Relaxed structures: Si6CGe5

One point defect at a time was put into Si6CGe5: Si vacancy (site 2 of 3); Ge vacancy (site 3 of 3); C-on-Ge antisite (site 3 of 3). The perfect cell has 36 atoms. Its lattice was held, and the atoms relaxed.

Si6CGe5 (P1), relaxed in r2SCAN:
36
Lattice="-3.5715 -2.6667 -7.1857 2.3738 5.3333 -7.182 5.9452 -8 0.0036" pbc="T T T"
Ge -0.041 2.225 -11.869
Si 2.009 -4.201 -11.266
Si 2.009 1.133 -11.266
C 3.561 -3.099 -10.773
Si 5.111 -4.201 -10.28
Si -0.834 -1.534 -10.284
Ge 1.217 -5.775 -9.681
Ge 1.217 -0.442 -9.681
Si 3.012 -7.29 -9.237
Si 3.012 -1.957 -9.237
Ge 4.736 -5.784 -8.495
Ge -1.209 -3.118 -8.499
Ge 4.736 -0.451 -8.495
Si 0.623 -4.516 -7.792
Si 6.568 -1.85 -7.789
Si 0.623 0.817 -7.792
Ge 2.374 -8.435 -7.182
Ge 2.374 -3.102 -7.182
Ge 2.374 2.231 -7.182
Si 4.125 -4.516 -6.572
Si -1.82 -1.849 -6.575
Si 4.125 0.817 -6.572
Ge 0.012 -5.783 -5.869
Ge 5.957 -3.117 -5.865
Ge 0.012 -0.45 -5.869
Si 1.736 -7.29 -5.128
Si 1.736 -1.957 -5.128
Si 1.736 3.376 -5.128
Ge 3.531 -5.775 -4.684
Ge 3.531 -0.441 -4.684
Si 5.581 -6.867 -4.08
C 1.187 -3.099 -3.591
C 1.187 2.235 -3.591
Si 2.737 -4.201 -3.098
Ge 4.788 -8.442 -2.495
Si 0.638 -1.957 -2.055

Si6CGe5 (P1), relaxed in PBEsol:
36
Lattice="-3.5693 -2.6618 -7.1755 2.365 5.3236 -7.1682 5.9343 -7.9854 0.0073" pbc="T T T"
Ge -0.052 2.219 -11.839
Si 2.004 -4.181 -11.243
Si 2.004 1.142 -11.243
C 3.548 -3.091 -10.752
Si 5.089 -4.182 -10.261
Si -0.845 -1.52 -10.269
Ge 1.213 -5.768 -9.673
Ge 1.213 -0.444 -9.673
Si 3.003 -7.281 -9.229
Si 3.003 -1.958 -9.229
Ge 4.727 -5.776 -8.485
Ge -1.208 -3.114 -8.492
Ge 4.727 -0.452 -8.485
Si 0.62 -4.516 -7.779
Si 6.554 -1.854 -7.772
Si 0.62 0.808 -7.779
Ge 2.365 -8.413 -7.168
Ge 2.365 -3.089 -7.168
Ge 2.365 2.234 -7.168
Si 4.111 -4.515 -6.557
Si -1.824 -1.853 -6.565
Si 4.111 0.809 -6.557
Ge 0.004 -5.774 -5.851
Ge 0.004 -0.451 -5.851
Ge 5.938 -3.112 -5.843
Si 1.727 -7.282 -5.108
Si 1.727 -1.958 -5.108
Si 1.727 3.366 -5.108
Ge 3.517 -5.766 -4.664
Ge 3.517 -0.443 -4.664
Si 5.573 -6.843 -4.068
C 1.183 -3.091 -3.584
C 1.183 2.232 -3.584
Si 2.724 -4.182 -3.093
Ge 4.782 -8.429 -2.497
Si 0.638 -1.958 -2.06

Si6CGe5 (P1), relaxed in r2SCAN+rVV10:
36
Lattice="-3.5666 -2.6617 -7.1715 2.3622 5.3234 -7.1637 5.9289 -7.9851 0.0078" pbc="T T T"
Ge -0.05 2.22 -11.841
Si 1.996 -4.192 -11.238
Si 1.996 1.132 -11.238
C 3.544 -3.093 -10.746
Si 5.09 -4.192 -10.253
Si -0.839 -1.53 -10.261
Ge 1.207 -5.766 -9.658
Ge 1.207 -0.443 -9.658
Si 2.997 -7.277 -9.214
Si 2.997 -1.953 -9.214
Ge 4.718 -5.774 -8.473
Ge -1.211 -3.112 -8.481
Ge 4.718 -0.45 -8.473
Si 0.616 -4.509 -7.774
Si 6.545 -1.847 -7.766
Si 0.616 0.814 -7.774
Ge 2.362 -8.417 -7.164
Ge 2.362 -3.094 -7.164
Ge 2.362 2.23 -7.164
Si 4.108 -4.509 -6.554
Si -1.82 -1.847 -6.562
Si 4.108 0.815 -6.554
Ge 0.007 -5.773 -5.854
Ge 0.007 -0.45 -5.854
Ge 5.936 -3.111 -5.846
Si 1.727 -7.277 -5.114
Si 1.728 -1.953 -5.114
Si 1.727 3.37 -5.114
Ge 3.517 -5.765 -4.669
Ge 3.517 -0.442 -4.669
Si 5.563 -6.853 -4.066
C 1.181 -3.093 -3.582
C 1.181 2.231 -3.582
Si 2.727 -4.192 -3.09
Ge 4.774 -8.428 -2.487
Si 0.635 -1.953 -2.05

A neutral Si vacancy (site 2 of 3) in Si6CGe5 (P1), 36-atom cell, relaxed in r2SCAN:
35
Lattice="-3.5715 -2.6667 -7.1857 2.3738 5.3333 -7.182 5.9452 -8 0.0036" pbc="T T T"
Ge -0.025 2.191 -11.85
Si 1.992 -4.186 -11.309
Si 2.028 1.106 -11.208
C 3.557 -3.068 -10.814
Si -0.91 -1.682 -10.369
Si 5.099 -4.178 -10.32
Ge 1.143 -0.545 -9.759
Ge 1.227 -5.698 -9.634
Si 3.046 -1.928 -9.266
Si 3.007 -7.287 -9.231
Ge 4.677 -5.706 -8.508
Ge -1.237 -3.182 -8.518
Ge 4.825 -0.465 -8.499
Si 0.577 0.835 -7.896
Si 6.628 -1.888 -7.772
Si 0.71 -4.346 -7.726
Ge 2.424 -8.419 -7.165
Ge 2.408 -2.768 -7.066
Ge 2.346 2.205 -7.148
Si 4.081 -4.397 -6.554
Si -1.777 -1.913 -6.583
Si 4.188 0.862 -6.63
Ge -0.007 -0.413 -5.992
Ge 0.054 -5.717 -5.88
Ge 6.002 -3.145 -5.847
Si 1.754 -7.253 -5.141
Si 1.742 3.324 -5.098
Ge 3.44 -0.569 -4.92
Ge 3.548 -5.732 -4.684
Si 5.6 -6.903 -4.093
C 1.176 2.196 -3.576
C 1.072 -3.346 -3.236
Si 2.723 -4.16 -3.046
Ge 4.807 -8.481 -2.5
Si 0.61 -2.047 -2.011

A neutral Si vacancy (site 2 of 3) in Si6CGe5 (P1), 36-atom cell, relaxed in PBEsol:
35
Lattice="-3.5693 -2.6618 -7.1755 2.365 5.3236 -7.1682 5.9343 -7.9854 0.0073" pbc="T T T"
Ge -0.041 2.187 -11.83
Si 1.979 -4.152 -11.288
Si 2.02 1.119 -11.199
C 3.539 -3.055 -10.784
Si -0.916 -1.679 -10.367
Si 5.072 -4.159 -10.301
Ge 1.131 -0.543 -9.755
Ge 1.23 -5.684 -9.623
Si 2.995 -7.286 -9.226
Si 3.028 -1.924 -9.243
Ge 4.648 -5.686 -8.49
Ge -1.234 -3.178 -8.509
Ge 4.819 -0.468 -8.484
Si 0.551 0.827 -7.88
Si 6.62 -1.892 -7.75
Si 0.722 -4.329 -7.71
Ge 2.425 -8.397 -7.145
Ge 2.331 2.194 -7.137
Ge 2.355 -2.681 -6.999
Si -1.759 -1.902 -6.572
Si 4.172 0.845 -6.604
Si 4.027 -4.364 -6.54
Ge 0.1 -0.495 -5.969
Ge 0.047 -5.711 -5.871
Ge 5.971 -3.143 -5.823
Si 1.748 -7.24 -5.114
Si 1.729 3.308 -5.083
Ge 3.387 -0.616 -4.913
Ge 3.55 -5.727 -4.668
Si 5.609 -6.902 -4.108
C 1.173 2.187 -3.568
C 1.076 -3.331 -3.245
Si 2.726 -4.143 -3.043
Ge 4.798 -8.465 -2.509
Si 0.605 -2.042 -2.012

A neutral Si vacancy (site 2 of 3) in Si6CGe5 (P1), 36-atom cell, relaxed in r2SCAN+rVV10:
35
Lattice="-3.5666 -2.6617 -7.1715 2.3622 5.3234 -7.1637 5.9289 -7.9851 0.0078" pbc="T T T"
Ge -0.037 2.187 -11.825
Si 1.977 -4.174 -11.28
Si 2.015 1.11 -11.189
C 3.537 -3.06 -10.779
Si 5.075 -4.169 -10.29
Si -0.912 -1.679 -10.347
Ge 1.131 -0.538 -9.738
Ge 1.219 -5.688 -9.611
Si 2.991 -7.277 -9.209
Si 3.026 -1.919 -9.235
Ge 4.651 -5.691 -8.481
Ge -1.24 -3.176 -8.5
Ge 4.808 -0.464 -8.477
Si 0.561 0.833 -7.872
Si 0.703 -4.336 -7.706
Si 6.607 -1.885 -7.749
Ge 2.415 -8.402 -7.144
Ge 2.333 2.201 -7.135
Ge 2.374 -2.734 -7.023
Si -1.772 -1.906 -6.569
Si 4.168 0.856 -6.609
Si 4.05 -4.377 -6.532
Ge 0.038 -0.455 -5.975
Ge 0.047 -5.71 -5.867
Ge 5.977 -3.14 -5.828
Si 1.745 -7.239 -5.124
Si 1.732 3.316 -5.088
Ge 3.418 -0.58 -4.904
Ge 3.541 -5.727 -4.67
Si 5.591 -6.901 -4.092
C 1.172 2.189 -3.568
C 1.073 -3.332 -3.243
Si 2.719 -4.151 -3.041
Ge 4.792 -8.466 -2.496
Si 0.607 -2.041 -2.012

A neutral Ge vacancy (site 3 of 3) in Si6CGe5 (P1), 36-atom cell, relaxed in r2SCAN:
35
Lattice="-3.5715 -2.6667 -7.1857 2.3738 5.3333 -7.182 5.9452 -8 0.0036" pbc="T T T"
Si -0.008 2.324 -12.158
Si 1.974 1.189 -11.41
Si 2.018 -4.184 -11.306
C 3.584 -3.061 -10.843
Si 5.165 -4.161 -10.471
Si -0.858 -1.513 -10.236
Ge 1.21 -5.741 -9.676
Ge 1.217 -0.386 -9.748
Si 3.072 -1.904 -9.307
Si 3.077 -7.279 -9.22
Ge 4.79 -5.716 -8.622
Ge 4.85 -0.426 -8.515
Ge -1.39 -3.063 -8.367
Si 0.551 -4.426 -7.819
Si 6.776 -1.813 -7.792
Si 0.604 0.849 -7.831
Ge 2.345 -3.028 -7.253
Ge 2.381 2.243 -7.229
Ge 2.809 -8.587 -7.07
Si 4.14 -4.434 -6.669
Si 4.133 0.826 -6.592
Ge -0.262 -0.388 -5.965
Ge 0.057 -5.807 -5.943
Ge 6 -3.085 -5.925
Si 1.823 -7.293 -5.189
Si 1.602 -1.893 -5.221
Si 1.796 3.424 -5.166
Ge 3.572 -5.712 -4.743
Ge 3.466 -0.437 -4.682
Si 5.637 -6.789 -4.143
C 1.155 -3.081 -3.693
C 1.233 2.304 -3.602
Si 2.731 -4.149 -3.169
Ge 4.815 -8.397 -2.572
Si 0.621 -1.962 -2.137

A neutral Ge vacancy (site 3 of 3) in Si6CGe5 (P1), 36-atom cell, relaxed in PBEsol:
35
Lattice="-3.5693 -2.6618 -7.1755 2.365 5.3236 -7.1682 5.9343 -7.9854 0.0073" pbc="T T T"
Si -0.002 2.367 -12.205
Si 1.954 1.212 -11.396
Si 2.016 -4.17 -11.281
C 3.572 -3.055 -10.823
Si 5.147 -4.152 -10.472
Si -0.871 -1.504 -10.206
Ge 1.201 -5.733 -9.66
Ge 1.211 -0.379 -9.744
Si 3.067 -1.899 -9.304
Si 3.06 -7.284 -9.197
Ge 4.781 -5.711 -8.621
Ge 4.849 -0.427 -8.501
Ge -1.422 -3.027 -8.311
Si 0.529 -4.41 -7.804
Si 6.773 -1.809 -7.774
Si 0.591 0.831 -7.806
Ge 2.331 -3.011 -7.244
Ge 2.367 2.243 -7.206
Ge 2.844 -8.614 -7.034
Si 4.126 -4.431 -6.663
Si 4.119 0.816 -6.571
Ge -0.304 -0.426 -5.95
Ge 0.054 -5.799 -5.924
Ge 5.986 -3.085 -5.907
Si 1.821 -7.296 -5.179
Si 1.59 -1.891 -5.2
Si 1.806 3.429 -5.14
Ge 3.564 -5.709 -4.729
Ge 3.453 -0.444 -4.651
Si 5.639 -6.77 -4.138
C 1.149 -3.073 -3.685
C 1.235 2.307 -3.596
Si 2.715 -4.131 -3.167
Ge 4.806 -8.384 -2.576
Si 0.618 -1.962 -2.135

A neutral Ge vacancy (site 3 of 3) in Si6CGe5 (P1), 36-atom cell, relaxed in r2SCAN+rVV10:
35
Lattice="-3.5666 -2.6617 -7.1715 2.3622 5.3234 -7.1637 5.9289 -7.9851 0.0078" pbc="T T T"
Si -0.008 2.323 -12.155
Si 1.959 1.188 -11.382
Si 2.004 -4.176 -11.279
C 3.568 -3.056 -10.818
Si 5.148 -4.154 -10.456
Si -0.867 -1.513 -10.201
Ge 1.199 -5.73 -9.653
Ge 1.208 -0.388 -9.727
Si 3.061 -1.9 -9.285
Si 3.06 -7.263 -9.196
Ge 4.775 -5.704 -8.608
Ge 4.835 -0.425 -8.49
Ge -1.401 -3.055 -8.323
Si 0.543 -4.417 -7.798
Si 6.76 -1.808 -7.768
Si 0.595 0.843 -7.812
Ge 2.333 -3.019 -7.236
Ge 2.366 2.237 -7.208
Ge 2.808 -8.566 -7.049
Si 4.125 -4.426 -6.656
Si 4.115 0.822 -6.57
Ge -0.279 -0.394 -5.955
Ge 0.053 -5.798 -5.928
Ge 5.981 -3.08 -5.907
Si 1.815 -7.279 -5.179
Si 1.589 -1.889 -5.208
Si 1.79 3.417 -5.151
Ge 3.559 -5.701 -4.731
Ge 3.447 -0.439 -4.661
Si 5.619 -6.776 -4.131
C 1.148 -3.074 -3.683
C 1.228 2.299 -3.591
Si 2.721 -4.139 -3.16
Ge 4.8 -8.383 -2.565
Si 0.617 -1.958 -2.127

A neutral C-on-Ge antisite (site 3 of 3) in Si6CGe5 (P1), 36-atom cell, relaxed in r2SCAN:
36
Lattice="-3.5715 -2.6667 -7.1857 2.3738 5.3333 -7.182 5.9452 -8 0.0036" pbc="T T T"
Si -1.575 0.943 -12.258
C -0.048 2.257 -11.859
Si 2.02 -4.228 -11.272
Si 1.712 1.256 -11.35
C 3.635 -3.191 -10.842
Si 5.249 -4.406 -10.494
Si -0.836 -1.517 -10.192
Ge 1.181 -5.805 -9.678
Ge 1.226 -0.401 -9.687
Si 3.053 -1.995 -9.303
Si 3.038 -7.297 -9.204
Ge 4.781 -5.786 -8.547
Ge 4.713 -0.449 -8.519
Ge -1.254 -3.127 -8.37
Si 0.629 -4.522 -7.785
Si 6.539 -1.862 -7.842
Si 0.615 0.804 -7.74
Ge 2.385 -8.521 -7.153
Ge 2.396 -3.092 -7.202
Ge 2.383 2.268 -7.125
Si 4.191 -4.496 -6.615
Si 4.105 0.795 -6.558
Si -1.927 -2.028 -6.275
Ge -0.044 -5.754 -5.858
Ge 6.027 -3.101 -5.87
Ge -0.044 -0.481 -5.831
Si 1.721 -7.298 -5.149
Si 1.713 -1.945 -5.125
Ge 3.538 -5.767 -4.73
Ge 3.52 -0.441 -4.621
Si 5.647 -6.79 -4.101
C 1.055 -3.086 -3.637
C 1.284 2.334 -3.588
Si 2.646 -4.203 -3.152
Ge 4.803 -8.442 -2.564
Si 0.621 -1.962 -2.052

A neutral C-on-Ge antisite (site 3 of 3) in Si6CGe5 (P1), 36-atom cell, relaxed in PBEsol:
36
Lattice="-3.5693 -2.6618 -7.1755 2.365 5.3236 -7.1682 5.9343 -7.9854 0.0073" pbc="T T T"
Si -1.576 0.946 -12.224
C -0.061 2.245 -11.828
Si 1.693 1.274 -11.33
Si 2.016 -4.216 -11.247
C 3.632 -3.197 -10.821
Si 5.235 -4.393 -10.484
Si -0.843 -1.502 -10.172
Ge 1.166 -5.805 -9.67
Ge 1.228 -0.404 -9.68
Si 3.051 -2.001 -9.305
Si 3.026 -7.289 -9.193
Ge 4.775 -5.775 -8.535
Ge 4.702 -0.449 -8.509
Ge -1.259 -3.123 -8.356
Si 0.626 -4.521 -7.771
Si 6.529 -1.862 -7.83
Si 0.615 0.794 -7.724
Ge 2.387 -3.075 -7.193
Ge 2.386 -8.505 -7.137
Ge 2.371 2.276 -7.106
Si 4.176 -4.49 -6.598
Si 4.088 0.788 -6.542
Si -1.93 -2.04 -6.251
Ge 6.014 -3.098 -5.854
Ge -0.054 -5.743 -5.836
Ge -0.058 -0.48 -5.81
Si 1.712 -7.293 -5.132
Si 1.699 -1.946 -5.106
Ge 3.525 -5.759 -4.708
Ge 3.506 -0.445 -4.597
Si 5.649 -6.751 -4.09
C 1.036 -3.082 -3.635
C 1.291 2.344 -3.587
Si 2.618 -4.185 -3.152
Ge 4.799 -8.423 -2.577
Si 0.617 -1.964 -2.056
